Relaxed structures: ScIn3O6

A uniaxial stress strained ScIn3O6 along [0001]. Positive strain is tensile. The atoms and the rest of the lattice relaxed, so that the only stress is the imposed one.

ScIn3O6 (R3), -1% uniaxial strain along [0001], relaxed in PBEsol (VASP):
{"group": "R3", "cell": {"a": 5.478, "c": 14.361}, "sites": [["In", "3a", 0, 0, 0.3593], ["In", "3a", 0, 0, 0.6432], ["In", "3a", 0, 0, 0.8585], ["O", "9b", 0.0043, 0.71, 0.2482], ["O", "9b", 0.012, 0.3076, 0.75], ["Sc", "3a", 0, 0, 0.1445]]}

ScIn3O6 (R3), -2% uniaxial strain along [0001], relaxed in PBEsol (VASP):
{"group": "R3", "cell": {"a": 5.493, "c": 14.216}, "sites": [["In", "3a", 0, 0, 0.1409], ["In", "3a", 0, 0, 0.3575], ["In", "3a", 0, 0, 0.64], ["O", "9b", 0.0379, 0.3594, 0.9166], ["O", "9b", 0.0435, 0.6709, 0.4185], ["Sc", "3a", 0, 0, 0.8561]]}

ScIn3O6 (R3), -3% uniaxial strain along [0001], relaxed in PBEsol (VASP):
{"group": "R3", "cell": {"a": 5.508, "c": 14.071}, "sites": [["In", "3a", 0, 0, 0.3608], ["In", "3a", 0, 0, 0.6419], ["In", "3a", 0, 0, 0.8598], ["O", "9b", 0.0042, 0.7104, 0.2481], ["O", "9b", 0.0117, 0.3069, 0.75], ["Sc", "3a", 0, 0, 0.1433]]}

ScIn3O6 (R3), -3% uniaxial strain along [0001], other dimensions held, relaxed in PBEsol (VASP):
{"group": "R3", "cell": {"a": 5.464, "c": 14.071}, "sites": [["In", "3a", 0, 0, 0.1403], ["In", "3a", 0, 0, 0.358], ["In", "3a", 0, 0, 0.6393], ["O", "9b", 0.0384, 0.3598, 0.9167], ["O", "9b", 0.0439, 0.6709, 0.4186], ["Sc", "3a", 0, 0, 0.8566]]}
